Relaxed structures: BiInSb2Te6

One point defect at a time was put into BiInSb2Te6: Sb vacancy (site 2 of 2); Te vacancy (site 3 of 6); Te vacancy (site 6 of 6). The perfect cell has 30 atoms. Its lattice was held, and the atoms relaxed.

BiInSb2Te6 (P1), relaxed in r2SCAN+D3(BJ):
30
Lattice="-0.0005 7.4595 0.001 -6.4599 3.7302 -0.001 0.0046 -2.484 20.4928" pbc="T T T"
Te -0.001 0.001 0.031
Te -2.154 3.731 0.031
Te -4.307 7.46 0.031
In -2.153 1.243 1.951
In -4.306 4.973 1.951
In 0 4.973 1.952
Te -4.306 2.487 3.418
Te 0.001 2.486 3.419
Te -2.153 6.216 3.419
Te -6.457 3.732 6.497
Te -2.151 3.731 6.498
Te -4.304 7.461 6.498
Bi -2.151 1.245 8.247
Bi -4.305 4.974 8.247
Bi 0.002 4.974 8.248
Te -4.304 2.488 10.346
Te 0.002 2.488 10.347
Te -2.151 6.218 10.347
Sb 0.002 0.001 12.294
Sb -2.152 3.731 12.294
Sb -4.305 7.461 12.294
Te -2.152 1.244 13.975
Te -4.305 4.974 13.975
Te 0.001 4.974 13.976
Te -4.303 2.49 16.895
Te 0.004 2.489 16.896
Te -2.15 6.219 16.896
Sb 0.005 0.002 18.561
Sb -2.149 3.732 18.561
Sb -4.302 7.462 18.561

BiInSb2Te6 (P1), relaxed in rVV10:
30
Lattice="0.0014 7.6448 0.0009 -6.6213 3.8212 -0.0009 0.0039 -2.5458 20.2819" pbc="T T T"
Te -0.004 0 0.039
Te -2.211 3.822 0.039
Te -4.417 7.644 0.039
In -2.204 1.274 2.006
In -4.41 5.096 2.006
In -6.617 8.918 2.006
Te -4.412 2.548 3.509
Te -6.618 6.37 3.509
Te -2.204 6.371 3.51
Te -6.618 3.823 6.319
Te -2.203 3.824 6.319
Te -4.41 7.646 6.319
Bi -2.204 1.275 8.094
Bi -4.411 5.097 8.094
Bi -6.617 8.919 8.094
Te -4.412 2.549 10.219
Te 0.002 2.55 10.22
Te -2.204 6.372 10.22
Sb 0.002 0.001 12.21
Sb -2.205 3.823 12.21
Sb -4.412 7.645 12.21
Te -2.207 1.274 13.919
Te -4.413 5.096 13.919
Te 0.001 5.097 13.92
Te -4.412 2.55 16.627
Te 0.003 2.551 16.628
Te -2.204 6.373 16.628
Sb -6.617 3.823 18.323
Sb -2.202 3.824 18.324
Sb -4.409 7.646 18.324

A neutral Sb vacancy (site 2 of 2) in BiInSb2Te6 (P1), 30-atom cell, relaxed in r2SCAN+D3(BJ):
29
Lattice="-0.0005 7.4595 0.001 -6.4599 3.7302 -0.001 0.0046 -2.484 20.4928" pbc="T T T"
In -2.168 1.243 1.897
In -4.288 4.973 1.898
In -6.458 8.724 1.895
Te -6.458 6.219 3.341
Te -4.309 2.495 3.379
Te -2.148 6.225 3.381
Te -2.15 3.729 6.595
Te -4.305 7.459 6.595
Te -6.457 3.73 6.676
Bi -2.21 1.275 8.422
Bi 0.002 4.905 8.423
Bi -4.246 5.005 8.422
Te 0.001 2.438 10.431
Te -4.346 2.508 10.431
Te -2.111 6.238 10.433
Sb -2.153 3.725 12.437
Sb -4.305 7.454 12.437
Te -2.211 1.273 13.973
Te 0 4.899 13.976
Te -4.248 5.003 13.972
Te -4.334 2.507 16.739
Te 0.004 2.456 16.738
Te -2.119 6.237 16.741
Sb -6.455 3.734 18.428
Sb -2.147 3.736 18.434
Sb -4.303 7.466 18.434
Te -2.167 1.257 20.424
Te -4.287 4.986 20.424
Te 0.002 4.958 20.421

A neutral Te vacancy (site 3 of 6) in BiInSb2Te6 (P1), 30-atom cell, relaxed in r2SCAN+D3(BJ):
29
Lattice="-0.0005 7.4595 0.001 -6.4599 3.7302 -0.001 0.0046 -2.484 20.4928" pbc="T T T"
Te -2.203 3.7 0.087
Te -4.362 7.429 0.082
Te -0.047 7.433 0.057
In -2.151 1.266 2.018
In -4.286 4.991 2.019
In -6.451 8.691 2.006
Te -4.322 2.502 3.47
Te -6.452 6.203 3.483
Te -2.124 6.235 3.465
Te -2.102 3.737 6.563
Te -4.274 7.501 6.563
Bi -1.888 1.075 8.117
Bi -0.012 5.292 8.115
Bi -4.277 4.988 8.25
Te -2.198 6.189 10.21
Te -4.295 2.46 10.29
Te -0.015 2.506 10.295
Sb -6.347 3.793 12.073
Sb -2.138 3.681 12.323
Sb -4.34 7.493 12.322
Te -2.19 1.24 13.928
Te -0.018 4.937 13.928
Te -4.32 4.962 13.931
Te -4.357 2.463 16.945
Te -0.045 2.461 16.945
Te -2.194 6.19 16.938
Sb -0.017 -0.022 18.619
Sb -2.161 3.726 18.612
Sb -4.343 7.458 18.614

A neutral Te vacancy (site 6 of 6) in BiInSb2Te6 (P1), 30-atom cell, relaxed in r2SCAN+D3(BJ):
29
Lattice="-0.0005 7.4595 0.001 -6.4599 3.7302 -0.001 0.0046 -2.484 20.4928" pbc="T T T"
Te -0.005 0.019 0.024
Te -2.145 3.73 0.024
Te -4.324 7.46 0.025
In -2.143 1.248 1.945
In -4.313 4.979 1.945
In -6.457 8.692 1.952
Te -4.303 2.489 3.403
Te -2.153 6.217 3.404
Te -6.458 6.214 3.452
Te -6.457 3.673 6.541
Te -2.194 3.756 6.544
Te -4.259 7.486 6.543
Bi -2.241 1.187 8.311
Bi -4.213 4.918 8.311
Bi -6.456 8.806 8.313
Te -4.3 2.488 10.317
Te -2.155 6.214 10.318
Sb 0.001 0.386 12.282
Sb -1.779 3.516 12.257
Sb -4.656 7.259 12.273
Te -2.182 1.23 13.942
Te -4.282 4.962 13.944
Te -0.001 5.014 13.942
Te -4.302 2.492 16.888
Te 0 2.5 16.874
Te -2.158 6.222 16.889
Sb -2.139 3.73 18.55
Sb -4.314 7.46 18.549
Sb 0.003 0.017 18.564

A neutral Te vacancy (site 6 of 6) in BiInSb2Te6 (P1), 30-atom cell, relaxed in rVV10:
29
Lattice="0.0014 7.6448 0.0009 -6.6213 3.8212 -0.0009 0.0039 -2.5458 20.2819" pbc="T T T"
Te -0.004 0.017 0.025
Te -2.203 3.815 0.025
Te -4.426 7.638 0.025
In -2.19 1.279 2.02
In -4.422 5.101 2.02
In -6.616 8.901 2.02
Te -4.413 2.545 3.526
Te -2.201 6.368 3.527
Te -6.618 6.37 3.589
Te -6.618 3.769 6.37
Te -2.248 3.85 6.374
Te -4.365 7.673 6.373
Bi -2.186 1.285 8.147
Bi -4.43 5.107 8.148
Bi -6.618 8.899 8.15
Te -4.41 2.55 10.216
Te -2.207 6.371 10.217
Sb 0.001 0.104 12.17
Sb -2.113 3.771 12.16
Sb -4.501 7.595 12.165
Te -2.263 1.244 13.863
Te -4.358 5.066 13.863
Te 0.001 5.168 13.862
Te -4.409 2.549 16.617
Te 0.003 2.554 16.554
Te -2.208 6.372 16.618
Sb 0.004 0.008 18.329
Sb -2.194 3.819 18.308
Sb -4.416 7.641 18.308
